Relaxed structures: W3Mo5

One point defect at a time was put into W3Mo5: Mo vacancy (next to 8 Mo); Mo vacancy (next to 2 Mo and 6 W); C interstitial. The perfect cell has 32 atoms. Its lattice was held, and the atoms relaxed.

A neutral Mo vacancy (next to 8 Mo) in W3Mo5 (Im-3m), 32-atom cell, relaxed in r2SCAN:
{"group": "Fm-3m", "cell": {"a": 12.63}, "sites": [["Mo", "4b", 0, 0, 0.5], ["Mo", "8c", 0.25, 0.25, 0.25], ["Mo", "32f", 0.1245, 0.1245, 0.1245], ["Mo", "32f", 0.1246, 0.1246, 0.3754], ["W", "24d", 0, 0.25, 0.25], ["W", "24e", 0, 0, 0.2475]]}

A neutral Mo vacancy (next to 8 Mo) in W3Mo5 (Im-3m), 32-atom cell, relaxed in PBEsol:
{"group": "Fm-3m", "cell": {"a": 12.553}, "sites": [["Mo", "4b", 0, 0, 0.5], ["Mo", "8c", 0.25, 0.25, 0.25], ["Mo", "32f", 0.1244, 0.1244, 0.1244], ["Mo", "32f", 0.1245, 0.1245, 0.3755], ["W", "24d", 0, 0.25, 0.25], ["W", "24e", 0, 0, 0.2475]]}

A neutral Mo vacancy (next to 2 Mo and 6 W) in W3Mo5 (Im-3m), 32-atom cell, relaxed in r2SCAN:
{"group": "R-3m", "cell": {"a": 8.931, "c": 21.875}, "sites": [["Mo", "3a", 0, 0, 0], ["Mo", "6c", 0, 0, 0.1245], ["Mo", "6c", 0, 0, 0.25], ["Mo", "6c", 0, 0, 0.376], ["Mo", "9d", 0, 0.5, 0.5], ["Mo", "9e", 0, 0.5, 0], ["Mo", "18h", 0.0031, 0.5016, 0.2493], ["W", "18h", 0.0003, 0.5001, 0.6251], ["W", "18h", 0.002, 0.501, 0.1254]]}

A neutral Mo vacancy (next to 2 Mo and 6 W) in W3Mo5 (Im-3m), 32-atom cell, relaxed in PBEsol:
{"group": "R-3m", "cell": {"a": 8.877, "c": 21.743}, "sites": [["Mo", "3a", 0, 0, 0], ["Mo", "6c", 0, 0, 0.1245], ["Mo", "6c", 0, 0, 0.25], ["Mo", "6c", 0, 0, 0.376], ["Mo", "9d", 0, 0.5, 0.5], ["Mo", "9e", 0, 0.5, 0], ["Mo", "18h", 0.003, 0.5015, 0.2494], ["W", "18h", 0.0005, 0.5002, 0.6251], ["W", "18h", 0.0022, 0.5011, 0.1254]]}

A neutral C interstitial in W3Mo5 (Im-3m), 32-atom cell, relaxed in r2SCAN:
{"group": "Imm2", "cell": {"a": 8.931, "b": 12.63, "c": 8.931}, "sites": [["C", "2a", 0, 0, 0.2533], ["Mo", "2a", 0, 0, 0.0095], ["Mo", "2b", 0, 0.5, 0.0008], ["Mo", "4d", 0, 0.124, 0.7536], ["Mo", "4d", 0, 0.1534, 0.2556], ["Mo", "4d", 0, 0.2538, 0.5076], ["Mo", "4d", 0, 0.3759, 0.7538], ["Mo", "4d", 0, 0.3807, 0.2534], ["Mo", "8e", 0.2492, 0.1256, 0.0044], ["Mo", "8e", 0.2495, 0.1255, 0.5032], ["W", "2a", 0, 0, 0.4983], ["W", "2b", 0, 0.5, 0.5061], ["W", "4c", 0.2436, 0, 0.2533], ["W", "4c", 0.2478, 0, 0.7536], ["W", "4d", 0, 0.2534, 0.0001], ["W", "8e", 0.2457, 0.2463, 0.7537]]}

A neutral C interstitial in W3Mo5 (Im-3m), 32-atom cell, relaxed in PBEsol:
{"group": "Imm2", "cell": {"a": 8.877, "b": 12.553, "c": 8.877}, "sites": [["C", "2a", 0, 0, 0.2531], ["Mo", "2a", 0, 0, 0.0104], ["Mo", "2b", 0, 0.5, 0.0005], ["Mo", "4d", 0, 0.1239, 0.7536], ["Mo", "4d", 0, 0.1541, 0.2557], ["Mo", "4d", 0, 0.2539, 0.508], ["Mo", "4d", 0, 0.376, 0.7538], ["Mo", "4d", 0, 0.3808, 0.2533], ["Mo", "8e", 0.2492, 0.1257, 0.0044], ["Mo", "8e", 0.2495, 0.1256, 0.5031], ["W", "2a", 0, 0, 0.4976], ["W", "2b", 0, 0.5, 0.5064], ["W", "4c", 0.2429, 0, 0.2533], ["W", "4c", 0.2474, 0, 0.7536], ["W", "4d", 0, 0.2535, 0.9997], ["W", "8e", 0.2454, 0.2462, 0.7538]]}
